Relaxed structures: PbS

In PbS, every S atom was replaced by Se or Te. Each began in the structure of PbS, and the atoms and the lattice relaxed within its symmetry.

PbS (Cmcm), unstable to distortion according to a learned potential, relaxed in LDA (VASP):
{"group": "Cmcm", "cell": {"a": 4.064, "b": 11.405, "c": 4.196}, "sites": [["Pb", "4c", 0, 0.1249, 0.75], ["S", "4c", 0, 0.3595, 0.75]]}

PbSe (Cmcm), unstable to distortion according to a learned potential, relaxed in r2SCAN+rVV10 (our DFT code):
{"group": "Cmcm", "cell": {"a": 4.277, "b": 11.992, "c": 4.431}, "sites": [["Pb", "4c", 0, 0.1283, 0.75], ["Se", "4c", 0, 0.3625, 0.75]]}

PbSe (Cmcm), unstable to distortion according to a learned potential, relaxed in rVV10 (our DFT code):
{"group": "Cmcm", "cell": {"a": 4.337, "b": 12.171, "c": 4.525}, "sites": [["Pb", "4c", 0, 0.1296, 0.75], ["Se", "4c", 0, 0.3662, 0.75]]}

PbSe (Cmcm), unstable to distortion according to a learned potential, relaxed in LDA (VASP):
{"group": "Cmcm", "cell": {"a": 4.205, "b": 11.648, "c": 4.371}, "sites": [["Pb", "4c", 0, 0.1255, 0.75], ["Se", "4c", 0, 0.3661, 0.75]]}

PbTe (Cmcm), unstable to distortion according to a learned potential, relaxed in r2SCAN+rVV10 (our DFT code):
{"group": "Cmcm", "cell": {"a": 4.528, "b": 12.686, "c": 4.703}, "sites": [["Pb", "4c", 0, 0.1309, 0.75], ["Te", "4c", 0, 0.368, 0.75]]}

PbTe (Cmcm), unstable to distortion according to a learned potential, relaxed in rVV10 (our DFT code):
{"group": "Cmcm", "cell": {"a": 4.587, "b": 12.887, "c": 4.794}, "sites": [["Pb", "4c", 0, 0.1329, 0.75], ["Te", "4c", 0, 0.3715, 0.75]]}

PbTe (Cmcm), unstable to distortion according to a learned potential, relaxed in LDA (VASP):
{"group": "Cmcm", "cell": {"a": 4.437, "b": 12.292, "c": 4.641}, "sites": [["Pb", "4c", 0, 0.1277, 0.75], ["Te", "4c", 0, 0.3716, 0.75]]}

PbSe (Cmcm), held on the lattice of PbS, relaxed in r2SCAN+rVV10 (our DFT code):
{"group": "Cmcm", "cell": {"a": 4.13, "b": 11.734, "c": 4.259}, "sites": [["Pb", "4c", 0, 0.1215, 0.75], ["Se", "4c", 0, 0.3608, 0.75]]}

PbSe (Cmcm), held on the lattice of PbS, relaxed in rVV10 (our DFT code):
{"group": "Cmcm", "cell": {"a": 4.186, "b": 11.891, "c": 4.337}, "sites": [["Pb", "4c", 0, 0.1229, 0.75], ["Se", "4c", 0, 0.3645, 0.75]]}

PbSe (Cmcm), held on the lattice of PbS, relaxed in LDA (VASP):
{"group": "Cmcm", "cell": {"a": 4.063, "b": 11.404, "c": 4.196}, "sites": [["Pb", "4c", 0, 0.1192, 0.75], ["Se", "4c", 0, 0.3639, 0.75]]}
